Relaxed structures: BaO2

In BaO2, one Ba atom in 8 was replaced by K or Y. All runs used one cell of 24 atoms, in which the atoms and the lattice relaxed.

K substituting for Ba in BaO2 (I4/mmm), 1 in 8, spin-polarized, relaxed in r2SCAN (VASP):
{"group": "I4/mmm", "cell": {"a": 7.641, "c": 13.638}, "sites": [["Ba", "2b", 0, 0, 0.5], ["Ba", "4c", 0, 0.5, 0], ["Ba", "8f", 0.25, 0.25, 0.25], ["K", "2a", 0, 0, 0], ["O", "4e", 0, 0, 0.1975], ["O", "4e", 0, 0, 0.3054], ["O", "8g", 0, 0.5, 0.1955], ["O", "16m", 0.2455, 0.2455, 0.4463]]}

K substituting for Ba in BaO2 (I4/mmm), 1 in 8, spin-polarized, relaxed in PBEsol (VASP):
{"group": "I4/mmm", "cell": {"a": 7.572, "c": 13.44}, "sites": [["Ba", "2b", 0, 0, 0.5], ["Ba", "4c", 0, 0.5, 0], ["Ba", "8f", 0.25, 0.25, 0.25], ["K", "2a", 0, 0, 0], ["O", "4e", 0, 0, 0.1974], ["O", "4e", 0, 0, 0.3059], ["O", "8g", 0, 0.5, 0.1952], ["O", "16m", 0.2452, 0.2452, 0.4459]]}

Y substituting for Ba in BaO2 (I4/mmm), 1 in 8, spin-polarized, relaxed in r2SCAN (VASP):
24
Lattice="0.0051 7.6031 -0.0442 7.6129 0.005 0.0181 3.7926 3.8434 -6.7921" pbc="T T T"
Ba 3.889 7.656 -6.782
Ba 7.42 3.859 -6.747
O 5.179 5.342 -6.25
O 5.921 9.281 -6.166
O 9.742 9.782 -6.089
O 9.596 5.531 -6.012
O 7.52 7.518 -4.41
O 3.895 3.762 -4.18
O 3.728 7.62 -4.152
O 7.568 3.825 -4.105
Ba 5.652 5.723 -3.475
Ba 5.761 9.432 -3.447
Ba 9.469 1.929 -3.317
Ba 9.377 5.818 -3.336
O 3.78 3.835 -2.684
O 3.778 7.607 -2.664
O 7.532 3.849 -2.618
O 7.806 7.779 -2.238
O 5.751 5.941 -0.777
O 5.825 1.725 -0.711
O 2.134 2.168 -0.568
O 1.436 6.097 -0.525
Ba 4.113 3.825 -0.057
Y 7.327 7.635 -0.145

Y substituting for Ba in BaO2 (I4/mmm), 1 in 8, spin-polarized, relaxed in PBEsol (VASP):
24
Lattice="-0.0042 7.5721 -0.0229 7.5729 -0.0042 0.0221 3.764 3.805 -6.634" pbc="T T T"
Ba 7.357 3.817 -6.591
Ba 3.859 7.601 -6.615
O 5.147 5.315 -6.108
O 5.905 9.182 -6.032
O 9.641 9.688 -5.924
O 9.528 5.48 -5.824
O 7.439 7.457 -4.273
O 3.994 3.634 -4.164
O 7.524 3.797 -4.005
O 3.689 7.567 -4.048
Ba 5.581 5.659 -3.402
Ba 1.856 1.928 -3.272
Ba 5.751 9.337 -3.331
Ba 9.256 5.832 -3.212
O 3.714 3.829 -2.714
O 3.736 7.561 -2.576
O 7.468 3.819 -2.534
O 7.816 7.787 -2.128
O 5.704 5.935 -0.758
O 5.781 1.695 -0.668
O 2.141 2.187 -0.552
O 1.396 6.087 -0.467
Y 7.27 0.026 -0.015
Ba 4.103 3.798 -0.043
